Relaxed structures: BiRuO3

A uniaxial stress strained BiRuO3 along [0001]. Positive strain is tensile. Indices refer to the conventional cell of the ordered crystal (R3c). The atoms and the rest of the lattice relaxed, so that the only stress is the imposed one.

BiRuO3 (R3c), -1.2% uniaxial strain along [0001], relaxed in r2SCAN (VASP):
{"group": "R3c", "cell": {"a": 5.762, "c": 12.577}, "sites": [["Bi", "6a", 0, 0, 0.0221], ["O", "18b", 0.032, 0.4223, 0.0439], ["Ru", "6a", 0, 0, 0.2752]]}

BiRuO3 (R3c), -1.2% uniaxial strain along [0001], relaxed in PBEsol (VASP):
{"group": "R3c", "cell": {"a": 5.752, "c": 12.263}, "sites": [["Bi", "6a", 0, 0, 0.0275], ["O", "18b", 0.0328, 0.4236, 0.0429], ["Ru", "6a", 0, 0, 0.2729]]}

BiRuO3 (R3c), +1.2% uniaxial strain along [0001], relaxed in r2SCAN (VASP):
{"group": "R3c", "cell": {"a": 5.733, "c": 12.882}, "sites": [["Bi", "6a", 0, 0, 0.0179], ["O", "18b", 0.0306, 0.4231, 0.0446], ["Ru", "6a", 0, 0, 0.2774]]}

BiRuO3 (R3c), +1.2% uniaxial strain along [0001], relaxed in PBEsol (VASP):
{"group": "R3c", "cell": {"a": 5.72, "c": 12.561}, "sites": [["Bi", "6a", 0, 0, 0.0247], ["O", "18b", 0.0329, 0.4253, 0.0434], ["Ru", "6a", 0, 0, 0.2742]]}

BiRuO3 (R3c), +2.4% uniaxial strain along [0001], relaxed in r2SCAN (VASP):
{"group": "R3c", "cell": {"a": 5.719, "c": 13.035}, "sites": [["Bi", "6a", 0, 0, 0.0157], ["O", "18b", 0.0297, 0.4232, 0.0449], ["Ru", "6a", 0, 0, 0.2785]]}

BiRuO3 (R3c), +2.4% uniaxial strain along [0001], relaxed in PBEsol (VASP):
{"group": "R3c", "cell": {"a": 5.704, "c": 12.71}, "sites": [["Bi", "6a", 0, 0, 0.0229], ["O", "18b", 0.0325, 0.4258, 0.0437], ["Ru", "6a", 0, 0, 0.2751]]}

BiRuO3 (R3c), +2.4% uniaxial strain along [0001], other dimensions held, relaxed in r2SCAN (VASP):
{"group": "R3c", "cell": {"a": 5.747, "c": 13.035}, "sites": [["Bi", "6a", 0, 0, 0.0151], ["O", "18b", 0.0296, 0.4231, 0.0451], ["Ru", "6a", 0, 0, 0.2787]]}

BiRuO3 (R3c), +2.4% uniaxial strain along [0001], other dimensions held, relaxed in PBEsol (VASP):
{"group": "R3c", "cell": {"a": 5.736, "c": 12.71}, "sites": [["Bi", "6a", 0, 0, 0.0223], ["O", "18b", 0.0321, 0.4255, 0.0438], ["Ru", "6a", 0, 0, 0.2753]]}
